Cubic CrFeCoGe from first principles

The starting structure is a calculated one from the Materials Cloud three-dimensional crystals database, as copied in the data set Massive Atomic Diversity.

Method
The geometry is from PBEsol (our DFT code, 420 eV cutoff) under symmetry constraints. Single-point runs followed with r2SCAN (VASP). Values from the machine-learned potential SevenNet-0 follow a separate relaxation.

Computing times, on virtual CPUs of a shared AMD EPYC server
Method | k-points | One run
PBEsol (our DFT code) | 11×11×11 | 37 s on 1 CPU
r2SCAN (VASP) | 11×11×11 | not given
OFR2 (VASP) | 11×11×11 | not given
SevenNet-0 | n/a | under 1 s on 1 CPU
PBEsol+DMFT (w2dynamics) | 10×10×10 | not given
One run is the wall time to compute the 4-atom cell from scratch, at fixed geometry with those k-points, plus any analysis of its bands, orbitals and charges, which differs between methods. DMFT's k-points and times are for primitive cells, which can have fewer atoms, and one run covers its bands and all the iterations of its loop.

Bulk CrFeCoGe was computed with parallel spins. At its relaxed geometry under PBEsol, one antiparallel start ends about 100 meV per magnetic atom higher, and no other order was tried.

Properties
Property | PBEsol | SevenNet-0 | r2SCAN
Formation energy (eV/atom) | −0.111 | −0.150 | n/a
Spin moment per atom (μB) | 0.75 | n/a | 0.75
Volume per atom (Å³) | 11.20 | 11.65 | n/a
Bulk modulus (GPa) | 242 | 204 | n/a

It has no band gap in PBEsol, and the states at the Fermi level are mainly Cr d and Fe d. The hybrid HSE06 in our DFT code has no result, as its electronic state failed the program's own checks. Dynamical mean-field theory (PBEsol+DMFT in w2dynamics; U = 7.3 eV and J = 0.88 eV on Co d; U = 4.5 eV and J = 0.7 eV on Cr d; U = 6.6 eV and J = 0.82 eV on Fe d) describes the paramagnet at 600 K. Such results depend on U and J. The paramagnet is a bad metal, in which d electrons of Cr scatter too strongly to form quasiparticles, so it has no mass enhancement. It has unscreened d moments of up to 2.2 μB.

Experiment
The measured lattice constant a is 5.77 Å at 295 K (Enamullah et al., 2015; one of 2 reports), while PBEsol gives 5.637 Å. The measured volume per atom is 12.01 Å³ (Mahat et al., 2021; one of 2 reports), while PBEsol gives 11.20 Å³. The measured saturation moment per atom is 0.75 μB at 5 K (Enamullah et al., 2015; the middle of 3 reports; it includes the orbital moment), while PBEsol gives 0.75 μB.

Stability
At 0 K, PBEsol finds no imaginary vibration at the zone centre.

Structure
The crystal is cubic (F-43m). Its primitive cell in extended XYZ format, in Å:
4
Lattice="0 2.8186 2.8186 2.8186 0 2.8186 2.8186 2.8186 0" pbc="T T T"
Cr 0 0 0
Fe 4.228 4.228 4.228
Co 1.409 1.409 1.409
Ge 2.819 2.819 2.819